Relaxed structures: Li4Fe3CoO8

One point defect at a time was put into Li4Fe3CoO8: O vacancy (site 2 of 3); Li-on-Fe antisite (site 2 of 2). The perfect cell has 32 atoms. Its lattice was held, and the atoms relaxed.

Li4Fe3CoO8 (C2/m), spin-polarized, relaxed in PBEsol:
{"group": "C2/m", "cell": {"a": 10.06, "b": 5.578, "c": 4.909, "beta": 109.31}, "sites": [["Co", "2a", 0, 0, 0], ["Fe", "2b", 0, 0.5, 0], ["Fe", "4h", 0, 0.2589, 0.5], ["Li", "4e", 0.25, 0.25, 0], ["Li", "4i", 0.2466, 0, 0.4957], ["O", "4i", 0.1043, 0, 0.7379], ["O", "4i", 0.1204, 0.5, 0.7308], ["O", "8j", 0.113, 0.24, 0.2507]]}

A neutral O vacancy (site 2 of 3) in Li4Fe3CoO8 (C2/m), 32-atom cell, spin-polarized, relaxed in PBEsol:
31
Lattice="0 -5.5784 0 5.0301 2.7892 0.0111 -3.2674 0 9.258" pbc="T T T"
Co 0.041 0 0.005
Fe 4.968 0 0.149
O 0.826 -4.188 1.072
O 3.454 -2.789 1.079
O 0.826 -1.39 1.072
Fe 4.201 -1.326 2.256
Fe 4.201 1.326 2.256
Li 1.743 -2.789 2.352
Li 1.545 0 2.463
O -0.086 0 3.521
O -0.091 -2.789 3.551
O 2.624 -1.377 3.569
O 2.624 1.377 3.569
Li 0.851 -4.184 4.593
Co 3.388 -2.789 4.626
Li 0.851 -1.395 4.593
Fe 3.366 0 4.673
O -0.947 -4.199 5.731
O -0.947 -1.379 5.731
O 1.829 0 5.832
O 1.901 -2.789 5.89
Fe -2.422 -4.128 6.943
Li 0.147 -2.789 6.927
Fe -2.422 -1.451 6.943
Li 0.055 0 6.926
O -1.57 -2.789 7.944
O -1.751 0 8.041
O 1.1 -1.353 8.194
O 1.1 1.353 8.194
Li -0.775 -4.07 9.183
Li -0.775 -1.508 9.183

A neutral Li-on-Fe antisite (site 2 of 2) in Li4Fe3CoO8 (C2/m), 32-atom cell, spin-polarized, relaxed in PBEsol:
{"group": "C2/m", "cell": {"a": 10.06, "b": 5.578, "c": 9.818, "beta": 109.31}, "sites": [["Co", "2a", 0, 0, 0], ["Co", "2c", 0, 0, 0.5], ["Fe", "2d", 0, 0.5, 0.5], ["Fe", "8j", 0.0018, 0.2603, 0.7516], ["Li", "2b", 0, 0.5, 0], ["Li", "4e", 0.25, 0.25, 0], ["Li", "4f", 0.25, 0.25, 0.5], ["Li", "4i", 0.2417, 0, 0.2448], ["Li", "4i", 0.2428, 0.5, 0.2414], ["O", "4i", 0.1026, 0, 0.368], ["O", "4i", 0.1066, 0, 0.8695], ["O", "4i", 0.1132, 0.5, 0.3756], ["O", "4i", 0.1188, 0.5, 0.8616], ["O", "8j", 0.1079, 0.24, 0.1288], ["O", "8j", 0.1087, 0.2492, 0.6177]]}
